TiTaMoAl5 (P4/mmm)

TiTaMoAl5 was modelled from TiTaNbAl5 (P4/mmm; itself made from Ti3Al5 by substitution) by replacing Nb by Mo.

Method
Our DFT code relaxed the cell in r2SCAN, with our DFT code's soft PAW datasets, plane waves to 500 eV, Gaussian smearing of 0.1 eV. A copy was also relaxed with PBEsol (our DFT code) and the machine-learned potential PET-OMAD-S.

Computing times, on virtual CPUs of a shared Intel Xeon (Granite Rapids) server
Method | k-points | One run
r2SCAN (our DFT code) | 9×9×4 | 39 s on 1 CPU
r2SCAN (VASP) | 9×9×4 | not given
PBEsol (our DFT code) | 9×9×4 | 31 s on 1 CPU
r2SCAN+SOC (our DFT code) | 9×9×4 | 3 min on 2 CPUs
PET-OMAD-S | n/a | under 1 s on 1 CPU
One run is the wall time to compute the 8-atom cell from scratch, at fixed geometry with those k-points, plus any analysis of its bands, orbitals and charges, which differs between methods.

A machine-learned potential finds that this structure, once disturbed, distorts and gains at least 6 meV per atom. The density of states is a broadened average over interpolated bands, and can be 20% or more from the value at the Fermi level itself.

Structure
The crystal is tetragonal (P4/mmm). Its primitive cell in POSCAR format:
TiTaMoAl5
1.0
3.9088 0 0
0 3.9088 0
0 0 8.2274
Al Ti Mo Ta
5 1 1 1
Direct
0 0.5 0.2501
0 0.5 0.7499
0.5 0 0.2501
0.5 0 0.7499
0 0 0
0.5 0.5 0
0.5 0.5 0.5
0 0 0.5

Properties
Formation energy (eV/atom): r2SCAN gives −0.294, PBEsol gives −0.256, PET-OMAD-S gives −0.249
Volume per atom (Å³): r2SCAN gives 15.71, PBEsol gives 15.58, PET-OMAD-S gives 15.63
Bulk modulus (GPa): PBEsol gives 138, PET-OMAD-S gives 127
Density of states at E_F (states/eV per atom): r2SCAN gives 0.53, PBEsol gives 0.62
Shear modulus (GPa): PBEsol gives 62, PET-OMAD-S gives 66
Highest phonon at Γ (cm⁻¹): PBEsol gives 337, PET-OMAD-S gives 334

It has no band gap in r2SCAN.

Stability
At 0 K, PBEsol finds no imaginary vibration at the zone centre, though PET-OMAD-S finds a vibration that is very soft or unstable.